Relaxed structures: Bi2O2Se

The amount of Pb in Bi2O2Se was varied, by putting it in place of one Bi atom in cells of 45, 25 and 10 atoms. In each cell the atoms and the lattice relaxed.

Pb substituting for Bi in Bi2O2Se (I4/mmm), 5.56% Pb, relaxed in PBEsol (VASP):
{"group": "I4mm", "cell": {"a": 11.625, "c": 12.224}, "sites": [["Bi", "2a", 0, 0, 0.0201], ["Bi", "8c", 0.1654, 0.1654, 0.5194], ["Bi", "8c", 0.167, 0.167, 0.8131], ["Bi", "8d", 0, 0.3327, 0.0209], ["Bi", "8d", 0, 0.3327, 0.3148], ["O", "4b", 0, 0.5, 0.4179], ["O", "8d", 0, 0.1656, 0.9172], ["O", "8d", 0, 0.1711, 0.4192], ["O", "16e", 0.1658, 0.3322, 0.9161], ["Pb", "2a", 0, 0, 0.3036], ["Se", "2a", 0, 0, 0.665], ["Se", "8c", 0.1695, 0.1695, 0.1645], ["Se", "8d", 0, 0.3335, 0.6676]]}

Pb substituting for Bi in Bi2O2Se (I4/mmm), 10% Pb, spin-polarized, relaxed in PBEsol (VASP):
{"group": "I4", "cell": {"a": 8.662, "c": 12.213}, "sites": [["Bi", "2a", 0, 0, 0.7524], ["Bi", "8c", 0.0973, 0.2971, 0.2533], ["Bi", "8c", 0.1022, 0.3007, 0.5476], ["O", "4b", 0, 0.5, 0.1491], ["O", "8c", 0.0974, 0.8006, 0.6504], ["O", "8c", 0.1024, 0.7969, 0.1522], ["Pb", "2a", 0, 0, 0.0359], ["Se", "2a", 0, 0, 0.3961], ["Se", "8c", 0.1021, 0.3047, 0.9008]]}

Pb substituting for Bi in Bi2O2Se (I4/mmm), 25% Pb, relaxed in PBEsol (VASP):
10
Lattice="-3.8656 3.8656 0 -3.8706 -3.8706 0 1.9353 1.9353 6.129" pbc="T T T"
Bi -1.935 -1.935 1.84
Bi -1.933 1.933 1.821
O -3.865 -1.918 3.045
O -5.784 0.001 3.045
O -1.953 -0.006 3.045
O -3.872 1.913 3.045
Bi -3.868 -0.002 4.298
Pb 0 0 4.444
Se -1.935 -1.935 6.117
Se -1.933 1.933 6.073
